Relaxed structures: LiBeAs

One point defect at a time was put into LiBeAs: Li vacancy; As vacancy. The perfect cell has 48 atoms. Its lattice was held, and the atoms relaxed.

LiBeAs (P4/nmm), relaxed in PBE (GPAW):
{"group": "P4/nmm", "origin": 2, "cell": {"a": 3.755, "c": 6.214}, "sites": [["As", "2c", 0.25, 0.25, 0.2244], ["Be", "2a", 0.25, 0.75, 0], ["Li", "2c", 0.25, 0.25, 0.6539]]}

A neutral Li vacancy in LiBeAs (P4/nmm), 48-atom cell, relaxed in PBE (GPAW):
{"group": "I4mm", "cell": {"a": 10.621, "c": 12.427}, "sites": [["As", "2a", 0, 0, 0.0122], ["As", "2a", 0, 0, 0.5139], ["As", "4b", 0, 0.5, 0.0098], ["As", "8c", 0.2497, 0.2497, 0.5138], ["As", "8d", 0, 0.2502, 0.2364], ["As", "8d", 0, 0.2511, 0.7384], ["Be", "8c", 0.1233, 0.1233, 0.1275], ["Be", "8c", 0.1241, 0.1241, 0.6269], ["Be", "16e", 0.1233, 0.3762, 0.1243], ["Li", "2a", 0, 0, 0.798], ["Li", "4b", 0, 0.5, 0.2975], ["Li", "8c", 0.2479, 0.2479, 0.2987], ["Li", "8d", 0, 0.2438, 0.4483], ["Li", "8d", 0, 0.2505, 0.9523]]}

A neutral As vacancy in LiBeAs (P4/nmm), 48-atom cell, spin-polarized, relaxed in PBE (GPAW):
{"group": "I4mm", "cell": {"a": 10.621, "c": 12.427}, "sites": [["As", "2a", 0, 0, 0.0114], ["As", "4b", 0, 0.5, 0.0125], ["As", "8c", 0.2416, 0.2416, 0.5135], ["As", "8d", 0, 0.2494, 0.2354], ["As", "8d", 0, 0.2497, 0.7384], ["Be", "8c", 0.1141, 0.1141, 0.6307], ["Be", "8c", 0.1268, 0.1268, 0.1239], ["Be", "16e", 0.1246, 0.3741, 0.6242], ["Li", "2a", 0, 0, 0.2853], ["Li", "2a", 0, 0, 0.7989], ["Li", "4b", 0, 0.5, 0.2983], ["Li", "8c", 0.2481, 0.2481, 0.7975], ["Li", "8d", 0, 0.2488, 0.4515], ["Li", "8d", 0, 0.2523, 0.953]]}
